Relaxed structures: YAlO3

One point defect at a time was put into YAlO3: O vacancy (4-fold site); Al vacancy; Al-on-Y antisite. The perfect cell has 40 atoms. Its lattice was held, and the atoms relaxed.

A neutral O vacancy (4-fold site) in YAlO3 (Pnma), 40-atom cell, relaxed in r2SCAN:
39
Lattice="-5.3256 0 -5.18 5.3256 0 -5.18 0 -7.3779 -5.18" pbc="T T T"
O -0.107 -5.533 -13.381
Al 0.003 -7.375 -12.95
O 1.564 -7.052 -11.881
O -1.098 -7.058 -11.429
O -1.098 -4.009 -11.429
Al -2.66 -7.371 -10.365
Al 2.666 -7.369 -10.361
Y 0.278 -5.533 -10.417
Al -2.66 -3.696 -10.365
Al 2.666 -3.697 -10.361
Y -0.281 -1.839 -10.302
O 2.538 -5.533 -9.91
O 1.097 -3.357 -9.29
O 1.105 -0.304 -9.292
O -1.57 -3.38 -8.839
O 3.766 -3.359 -8.838
O -1.559 -0.33 -8.838
O -0.124 -5.533 -8.202
Al -0.004 -7.374 -7.77
Al -5.323 -3.692 -7.77
Al -0.004 -3.693 -7.77
Y -2.942 -1.848 -7.832
Y 2.384 -1.841 -7.832
Y -2.398 -5.533 -7.745
Y 2.951 -5.533 -7.691
O 0.117 -1.844 -7.342
O 1.562 -7.05 -6.701
O -3.762 -4.015 -6.701
O 1.562 -4.017 -6.701
O -1.099 -7.059 -6.249
O -1.099 -4.008 -6.249
O -2.549 -1.842 -5.611
O 2.777 -1.847 -5.611
Y 0.3 -5.533 -5.244
Y -0.281 -1.85 -5.123
O 1.105 -3.385 -4.112
O 1.097 -0.331 -4.11
O -1.57 -0.309 -3.659
O 0.117 -1.845 -2.162

A neutral O vacancy (4-fold site) in YAlO3 (Pnma), 40-atom cell, relaxed in PBE:
39
Lattice="-5.3852 0 -5.2131 5.3852 0 -5.2131 0 -7.4403 -5.2131" pbc="T T T"
O -0.118 -5.58 -13.49
Al 0.004 -7.437 -13.033
O 1.591 -7.096 -11.965
O -1.099 -7.103 -11.495
O -1.099 -4.058 -11.495
Y 0.294 -5.58 -10.488
Al -2.689 -7.429 -10.43
Al 2.695 -7.431 -10.426
Al -2.689 -3.731 -10.43
Al 2.695 -3.729 -10.426
Y -0.301 -1.854 -10.362
O 2.551 -5.58 -9.949
O 1.099 -3.37 -9.358
O 1.107 -0.321 -9.36
O -1.598 -3.394 -8.884
O 3.799 -3.371 -8.886
O -1.586 -0.349 -8.886
O -0.144 -5.58 -8.276
Y -2.991 -1.863 -7.888
Y 2.394 -1.857 -7.888
Al -0.005 -7.437 -7.819
Y -2.409 -5.58 -7.784
Al -5.382 -3.723 -7.82
Al -0.005 -3.724 -7.819
Y 3.001 -5.58 -7.728
O 0.133 -1.86 -7.367
O 1.586 -7.093 -6.753
O -3.794 -4.064 -6.752
O 1.586 -4.067 -6.753
O -1.103 -7.102 -6.28
O -1.103 -4.059 -6.28
O -2.563 -1.856 -5.669
O 2.822 -1.864 -5.669
Y 0.319 -5.58 -5.284
Y -0.301 -1.866 -5.149
O 1.107 -3.399 -4.147
O 1.099 -0.35 -4.145
O -1.598 -0.327 -3.671
O 0.133 -1.86 -2.154

A neutral Al vacancy in YAlO3 (Pnma), 40-atom cell, spin-polarized, relaxed in r2SCAN:
{"group": "P-1", "cell": {"a": 7.429, "b": 7.429, "c": 9.015, "alpha": 113.62, "beta": 113.62, "gamma": 91.59}, "sites": [["Al", "1a", 0, 0, 0], ["Al", "1c", 0, 0.5, 0], ["Al", "1e", 0.5, 0.5, 0], ["Al", "2i", 0.2476, 0.7507, 0.4865], ["Al", "2i", 0.2537, 0.252, 0.5028], ["O", "2i", 0.0285, 0.3155, 0.5528], ["O", "2i", 0.0697, 0.2736, 0.0442], ["O", "2i", 0.0742, 0.0992, 0.2524], ["O", "2i", 0.1564, 0.6833, 0.2462], ["O", "2i", 0.2271, 0.5267, 0.957], ["O", "2i", 0.2307, 0.0236, 0.546], ["O", "2i", 0.2573, 0.974, 0.0453], ["O", "2i", 0.2687, 0.4819, 0.4557], ["O", "2i", 0.3249, 0.8025, 0.7258], ["O", "2i", 0.4251, 0.2378, 0.9514], ["O", "2i", 0.43, 0.4111, 0.7491], ["O", "2i", 0.4752, 0.1825, 0.453], ["Y", "2i", 0.0951, 0.6457, 0.755], ["Y", "2i", 0.1074, 0.1552, 0.7524], ["Y", "2i", 0.398, 0.322, 0.2336], ["Y", "2i", 0.4153, 0.8547, 0.2411]]}

A neutral Al vacancy in YAlO3 (Pnma), 40-atom cell, spin-polarized, relaxed in PBE:
{"group": "P-1", "cell": {"a": 7.495, "b": 7.495, "c": 9.085, "alpha": 113.52, "beta": 113.52, "gamma": 91.86}, "sites": [["Al", "1a", 0, 0, 0], ["Al", "1c", 0, 0.5, 0], ["Al", "1e", 0.5, 0.5, 0], ["Al", "2i", 0.2473, 0.7464, 0.4859], ["Al", "2i", 0.2532, 0.2527, 0.501], ["O", "2i", 0.0305, 0.3208, 0.5555], ["O", "2i", 0.0687, 0.0979, 0.2527], ["O", "2i", 0.0731, 0.2739, 0.0448], ["O", "2i", 0.1572, 0.6871, 0.246], ["O", "2i", 0.2266, 0.5286, 0.9558], ["O", "2i", 0.228, 0.024, 0.5459], ["O", "2i", 0.2565, 0.9709, 0.048], ["O", "2i", 0.2681, 0.4751, 0.4465], ["O", "2i", 0.3251, 0.8039, 0.7245], ["O", "2i", 0.4222, 0.2395, 0.9505], ["O", "2i", 0.4317, 0.4119, 0.748], ["O", "2i", 0.4746, 0.18, 0.4526], ["Y", "2i", 0.098, 0.652, 0.7562], ["Y", "2i", 0.1052, 0.1566, 0.7507], ["Y", "2i", 0.4007, 0.3176, 0.2337], ["Y", "2i", 0.4197, 0.8556, 0.243]]}

A neutral Al-on-Y antisite in YAlO3 (Pnma), 40-atom cell, relaxed in r2SCAN:
40
Lattice="-5.3256 0 -5.18 5.3256 0 -5.18 0 -7.3779 -5.18" pbc="T T T"
O -0.061 -5.554 -13.403
Al 0.013 -3.705 -12.91
O 1.598 -7.176 -11.909
O -1.113 -4.139 -11.452
O -1.089 -7.078 -11.398
Y 0.284 -5.579 -10.44
Al -0.083 -1.844 -10.423
Al 2.765 -7.371 -10.333
Al -2.561 -3.696 -10.333
O -2.83 -5.576 -9.917
O 2.496 -5.491 -9.917
O 0.885 -3.197 -9.478
O 0.885 -0.492 -9.478
O 3.722 -3.334 -8.809
O -1.664 -3.503 -8.73
O -1.664 -0.186 -8.73
O -0.061 -5.513 -8.223
Y -2.926 -1.844 -7.876
Al -0.058 -3.647 -7.818
Al -0.058 -0.042 -7.818
Al 0.013 -7.362 -7.73
Y -2.367 -5.538 -7.703
Y 2.958 -5.529 -7.703
Y 2.367 -1.844 -7.749
O 0.072 -1.844 -7.338
O 1.564 -7.007 -6.718
O -3.762 -4.06 -6.718
O 1.598 -3.891 -6.729
O -1.113 -6.928 -6.272
O -1.089 -3.989 -6.218
O -2.549 -1.844 -5.651
O 3.237 -1.844 -5.495
Y 0.284 -5.488 -5.26
Al -2.703 -3.663 -5.215
Al -2.703 -0.026 -5.215
Y -0.341 -1.844 -5.136
O 1.086 -3.29 -4.108
O 1.086 -0.399 -4.108
O -1.604 -0.355 -3.629
O 0.157 -1.844 -1.891

A neutral Al-on-Y antisite in YAlO3 (Pnma), 40-atom cell, relaxed in PBE:
40
Lattice="-5.3852 0 -5.2131 5.3852 0 -5.2131 0 -7.4403 -5.2131" pbc="T T T"
O -0.084 -5.602 -13.51
Al 0.012 -3.742 -12.993
O 1.628 -7.218 -11.992
O -1.093 -7.13 -11.464
O -1.117 -4.188 -11.518
Y 0.303 -5.632 -10.513
Al -0.082 -1.86 -10.488
Al 2.802 -7.431 -10.4
Al -2.583 -3.729 -10.4
O -2.869 -5.623 -9.962
O 2.517 -5.538 -9.962
O 0.89 -3.221 -9.539
O 0.89 -0.499 -9.539
O 3.754 -3.349 -8.86
O -1.692 -3.513 -8.776
O -1.692 -0.208 -8.776
O -0.084 -5.558 -8.297
Al -0.061 -3.673 -7.869
Y -2.982 -1.86 -7.935
Al -0.061 -0.047 -7.869
Al 0.012 -7.419 -7.78
Y 2.388 -1.86 -7.793
Y -2.38 -5.583 -7.75
Y 3.005 -5.578 -7.75
O 0.101 -1.86 -7.361
O 1.584 -7.049 -6.765
O -3.802 -4.111 -6.765
O 1.628 -3.942 -6.779
O -1.117 -6.972 -6.305
O -1.093 -4.031 -6.251
O -2.574 -1.86 -5.708
O 3.273 -1.86 -5.551
Y 0.304 -5.528 -5.3
Al -2.732 -3.695 -5.248
Y -0.359 -1.86 -5.158
Al -2.732 -0.025 -5.248
O 1.088 -3.31 -4.138
O 1.088 -0.41 -4.138
O -1.631 -0.371 -3.647
O 0.167 -1.86 -1.9
